Au2HgSn (P-6m2)

The starting structure is that of AuSn (P6_3/mmc), with 1/2 of the Sn replaced by Hg in one ordered arrangement.

VASP relaxed the cell in LDA, with PBE PAW potentials (Sn_d, Au, Hg), a 450 eV cutoff, Gaussian smearing of 0.1 eV. A copy was also relaxed with the machine-learned potential MACE-MPA-0.

Computing times, on virtual CPUs of a shared server
Method | k-points | One run
LDA (VASP) | 8×8×2 | 2.4 min on 2 CPUs
r2SCAN (VASP) | 8×8×2 | 9.6 min on 2 CPUs
MACE-MPA-0 | n/a | under 1 s on 1 CPU
One run is the wall time to compute the 12-atom cell from scratch, at fixed geometry with those k-points, plus any analysis of its bands, orbitals and charges, which differs between methods.

The density of states is a broadened average over interpolated bands, and can be 20% or more from the value at the Fermi level itself. The k-mesh alone can make changes of about 3% in the density of states, so its trend here is hardly resolved.

Method | Formation energy (eV/atom) | Volume per atom (Å³) | Bulk modulus (GPa) | Density of states within 0.4 eV of E_F (states/eV per atom)
LDA | −0.097 | 21.70 | n/a | 0.36
MACE-MPA-0 | −0.076 | 23.93 | 65 | n/a

It has no band gap in LDA.

At 0 K, MACE-MPA-0 finds no imaginary vibration in a supercell of 48 atoms.

data_Au2HgSn
_symmetry_space_group_name_H-M 'P-6m2'
_symmetry_Int_Tables_number 187
_cell_length_a 4.255
_cell_length_b 4.255
_cell_length_c 16.61
_cell_angle_alpha 90
_cell_angle_beta 90
_cell_angle_gamma 120
loop_
_atom_site_label
_atom_site_fract_x
_atom_site_fract_y
_atom_site_fract_z
Sn1 0.3333 0.6667 0.3313
Sn2 0.6667 0.3333 0.5
Au1 0 0 0.2474
Au2 0 0 0.4151
Au3 0 0 0.0819
Hg1 0.6667 0.3333 0.1645
Hg2 0.3333 0.6667 0